Crystal record: Na3LiMn2Br4Cl4 (Pm)

This crystal was derived from Li2MnBr4 (Cmmm) by making a 2 + 2 superlattice of Br and Cl (100) planes, then replacing 75% of the Li by Na in an ordered pattern.

How was it computed?
The geometry is from r2SCAN (our DFT code, 500 eV cutoff) under symmetry constraints. Single-point runs followed with G0W0@r2SCAN (VASP).

Computing times, on virtual CPUs of a shared AMD EPYC server
Method | k-points | One run
r2SCAN (our DFT code) | 7×3×2 | 2.5 min on 1 CPU
SCAN (VASP) | 7×3×2 | not given
HSE06 (our DFT code) | 5×2×2 | 2.7 min on 2 CPUs
r2SCANh (VASP) | 4×2×1 | not given
G0W0@r2SCAN (VASP) | 4×2×1 | not given
evGW@r2SCAN (VASP) | 4×2×1 | not given
PBEsol+DMFT (w2dynamics) | 10×4×4 | not given
One run is the wall time to compute the 14-atom cell from scratch, at fixed geometry with those k-points, plus any analysis of its bands, orbitals and charges, which differs between methods. Semilocal runs correct the energies, forces and stresses of HSE06 (our DFT code) for a coarse k-mesh, and a single run's time leaves them out. DMFT's k-points and times are for primitive cells, which can have fewer atoms, and one run covers its bands and all the iterations of its loop.

The G0W0@r2SCAN gap is rough, as its basis and k-mesh aren't fully converged. The formation energy's elemental references include the Br2 molecule and antiferromagnetic fcc Mn. Bulk Na3LiMn2Br4Cl4 was computed with parallel spins. At its relaxed geometry under PBEsol, the lower of two antiparallel starts ends within 15 meV per magnetic atom, so the true order is left open.

Where are the atoms?
The crystal is monoclinic (Pm). Its primitive cell in fractional coordinates:
a, b, c = 3.873, 8.065, 11.353 Å; α, β, γ = 92.9°, 90°, 90°
Na 0 0.7307 0.747
Na 0 0.2716 0.2551
Na 0 0.2543 0.7536
Li 0 0.7468 0.2458
Mn 0.5 0.9861 0.4904
Mn 0.5 0.5119 0.0086
Cl 0 0.7177 0.0114
Cl 0 0.7779 0.4822
Cl 0.5 0.5262 0.2327
Cl 0.5 0.4986 0.7821
Br 0 0.2271 0.5018
Br 0 0.2745 0.0049
Br 0.5 0.9883 0.7281
Br 0.5 0.9883 0.2563

What does the calculation predict?
Method | Band gap (eV) | Formation energy (eV/atom) | Spin moment per atom (μB) | Volume per atom (Å³)
r2SCAN | 3.15 | −1.771 | 0.71 | 25.30
G0W0@r2SCAN | 5.70 | n/a | n/a | n/a

In r2SCAN the valence edge is mainly Br p and Mn d; the conduction edge is mainly Mn d. evGW@r2SCAN tends to overestimate gaps. The self-consistent evGW@r2SCAN in the program VASP gives a band gap of 6.64 eV. LDA in the program GPAW disagrees on the band gap, giving 1.59 eV. Dynamical mean-field theory (PBEsol+DMFT in w2dynamics; U = 6.8 eV and J = 0.76 eV on Mn d; a static U of 3 eV on Br p and 4 eV on Cl p) describes the paramagnet at 600 K. Such results depend on U and J, and a gap is typically 0.6 eV off. The paramagnet is an insulator, whose states are 37% Mn d just below the gap and 8% just above. It has a gap of about 4.8 eV and unscreened d moments of up to 4.9 μB.

What is known of its stability?
At 0 K, PBEsol in our DFT code finds no imaginary vibration at the zone centre. Its r2SCAN energy of mixing from Li2MnBr2Cl2 and Na2MnBr2Cl2 in the Pmm2 structure is +3 meV/atom.